Orthorhombic Ba6Zn2CdIn3 from first principles

Ba6Zn2CdIn3 was modelled from Ba2ZnIn (Fm-3m) by replacing 33.3% of the Zn by Hg in an ordered pattern, then replacing Hg by Cd.

Our DFT code relaxed the cell in r2SCAN, with our DFT code's soft PAW datasets, plane waves to 500 eV, Gaussian smearing of 0.1 eV. A copy was also relaxed with the hybrid HSE06 (our DFT code), PBEsol (our DFT code) and the machine-learned potential PET-OMat-S.

Computing times, on virtual CPUs of a shared AMD EPYC server
Method | k-points | One run
r2SCAN (our DFT code) | 6×6×6 | 2.2 min on 2 CPUs
r2SCAN (VASP) | 6×6×6 | not given
PBEsol (our DFT code) | 6×6×6 | 2.5 min on 1 CPU
r2SCAN+SOC (our DFT code) | 6×6×6 | 77 s on 6 CPUs
mBEEF (VASP) | 6×6×6 | not given
HSE06 (our DFT code) | 6×6×6 | 64 s on 16 CPUs
PET-OMat-S | n/a | under 1 s on 1 CPU
One run is the wall time to compute the 12-atom cell from scratch, at fixed geometry with those k-points, plus any analysis of its bands, orbitals and charges, which differs between methods.

HSE06 tends to make a metal's bands too wide and its moments too large, so a GGA is often nearer to measurement. The density of states is a broadened average over interpolated bands, and can be 20% or more from the value at the Fermi level itself.

The crystal is orthorhombic (Immm). Its primitive cell in POSCAR format:
Ba6Zn2CdIn3
1.0
0 5.9422 0
8.4334 0 0
-4.2167 -2.9711 -8.9111
Cd Zn In Ba
1 2 3 6
Direct
0 0 0
0.3338 0.3338 0.6675
0.6662 0.6662 0.3325
0 0.5 0
0.336 0.836 0.6719
0.664 0.164 0.3281
0.5 0.2558 0
0.8312 0.5784 0.6625
0.1688 0.916 0.3375
0.5 0.7442 0
0.8312 0.084 0.6625
0.1688 0.4216 0.3375

At 0 K, PET-OMat-S finds no imaginary vibration in a supercell of 48 atoms.

Property | Method and value
Formation energy (eV/atom) | r2SCAN gives −0.379, HSE06 gives −0.333, PBEsol gives −0.314, PET-OMat-S gives −0.323
Volume per atom (Å³) | r2SCAN gives 37.21, HSE06 gives 37.82, PBEsol gives 34.88, PET-OMat-S gives 37.92
Bulk modulus (GPa) | PET-OMat-S gives 23
Density of states within 0.4 eV of E_F (states/eV per atom) | r2SCAN gives 0.74, HSE06 gives 0.68, PBEsol gives 0.73

It has no band gap in r2SCAN. It has none in HSE06 either. r2SCAN-L in the program VASP has no result, as it failed a test of convergence.